Crystal record: Ca2Cu3AlSn4 (P-4m2)

Ca2Cu3AlSn4 was built from Ca2Cu3AlGe4 (P-4m2) by replacing Ge by Sn.

r2SCAN: meta-GGA DFT (VASP), gave the structure
PBEsol: plane-wave DFT (GPAW), relaxed for itself
PET-OMat-S: machine-learned potential, relaxed for itself

Computing times, on virtual CPUs of a shared Intel Xeon server
Method | k-points | One run
r2SCAN (VASP) | 7×7×3 | not given
r2SCAN (GPAW) | 7×7×3 | 12 min on 8 CPUs
PBEsol (GPAW) | 7×7×3 | 2.6 min on 2 CPUs
TM (VASP) | 7×7×3 | not given
PET-OMat-S | n/a | under 1 s on 1 CPU
One run is the wall time to compute the 10-atom cell from scratch, at fixed geometry with those k-points, plus any analysis of its bands, orbitals and charges, which differs between methods.

A machine-learned potential finds that this structure, once disturbed, distorts and gains at least 7 meV per atom. The density of states is a broadened average over interpolated bands, and can be 20% or more from the value at the Fermi level itself.

Property | r2SCAN | PBEsol | PET-OMat-S
Formation energy (eV/atom) | −0.335 | −0.348 | −0.303
Volume per atom (Å³) | 21.52 | 21.05 | 22.11
Density of states at E_F (states/eV per atom) | 0.23 | 0.25 | n/a

It has no band gap in r2SCAN, and the states at the Fermi level are mainly Sn p and Cu d.

At 0 K, PET-OMat-S finds it unstable, with imaginary vibration at the zone centre (down to 29i cm⁻¹).

The crystal is tetragonal (P-4m2). Its primitive cell in extended XYZ format, in Å:
10
Lattice="4.3145 0 0 0 4.3145 0 0 0 11.5605" pbc="T T T"
Al 2.157 2.157 0
Ca 0 2.157 2.932
Ca 2.157 0 8.629
Cu 0 0 0
Cu 0 2.157 7.379
Cu 2.157 0 4.182
Sn 2.157 2.157 5.78
Sn 0 0 5.78
Sn 0 2.157 9.916
Sn 2.157 0 1.644